Cr3Ru3AsP2 (Amm2)

The starting structure is that of TiRuAs (Ima2), with Ti replaced by Cr, and the As on one of its sites replaced by P.

Method
VASP relaxed the atoms and the lattice in PBE, with PBE PAW potentials (P, Cr_pv, As, Ru_pv), a 520 eV cutoff, Gaussian smearing of 0.1 eV and 5×5×5 k-points along the computed cell's own vectors. The spins are collinear and spin–orbit coupling is left out, so no moment has an orbital part. An atom's moment is the part within a sphere round it, so the atoms' moments needn't add up to the cell's. In a test, such moments on V to Ni lay typically 0.2 to 0.4 μB from measured ordered moments. In a test, a search of spin orders like the one below ended with antiparallel spins for three in four known antiferromagnets, and with parallel ones for seven in eight ferromagnets.

Computing times, on virtual CPUs of a shared server
Method | k-points | Work | Runs | Total CPU time
PBE (VASP) | 5×5×5 | 1 cell of 18 atoms, relaxed | 13 | 13 h
A total includes any relaxation, mostly from another method's geometry, and further runs for band edges, spin states, other properties or references, whose cells and meshes can differ.

The relaxed crystal lies within 0.1 Å of the higher symmetry P-62m. In a test of crystals so near a higher symmetry, about one in twenty had stopped over 1 meV per atom short of its minimum. The PBE formation energy is against the pure elements, each relaxed by the same method, and has no fitted corrections. In a test on known compounds, such values lay typically 0.05 eV per atom from measured enthalpies, and over 0.18 in one case of ten. It doesn't show whether the crystal is stable against other compounds.

Structure
The crystal is orthorhombic (Amm2). Its 18-atom cell in extended XYZ format, in Å:
18
Lattice="-3.7473 5.3513 3.0859 3.7473 -5.3513 3.0859 3.7473 5.3513 -3.0859" pbc="T T T"
P 3.747 1.783 1.529
P 3.747 -1.783 1.529
P 3.747 3.569 -1.556
P 0 1.783 1.529
Cr 1.874 -2.189 3.321
Cr 1.874 7.541 0.235
Cr 5.621 0 0.988
Cr 1.874 0 0.988
Cr 1.874 2.189 3.321
Cr 1.874 3.162 0.235
As 1.874 0 4.604
As 1.874 5.351 1.518
Ru 3.747 3.937 2.354
Ru 3.747 -3.937 2.354
Ru 3.747 1.414 -0.732
Ru 0 3.937 2.354
Ru 3.747 0 2.957
Ru 0 0 2.957

Spin moments in μB, in the same order of atoms:
PBE: 0.00 0.00 0.00 0.00 2.67 −2.66 2.59 −2.59 2.66 −2.66 −0.01 0.01 0.00 0.00 0.00 0.00 0.00 0.00

Results
Property | Method and value
Net spin moment of the 18-atom cell | PBE gives 0.00 μB
Formation energy | PBE gives −0.311 eV/atom
Volume | PBE gives 13.75 Å³ per atom

In PBE the state given has antiparallel spins that cancel, and no gap or one of under 0.1 eV. Its spins started with sizes of 3 μB on Cr. The crystal was first relaxed from a start with parallel spins, and two other patterns of signs were then tried at that geometry. The lower lay 119 meV per atom of Cr below the first state, so it was relaxed in its turn and is the one given. The first had parallel spins, with a net moment of 15.57 μB for this cell. An order that wasn't tried may lie lower. The relaxation kept the symmetry of the atoms and their starting spins. Any distortions of under 0.02 Å were then averaged out. The crystal started in the space group Ima2 and ended in Amm2. That change may belong to this one state at 0 K, and need not be seen in a sample.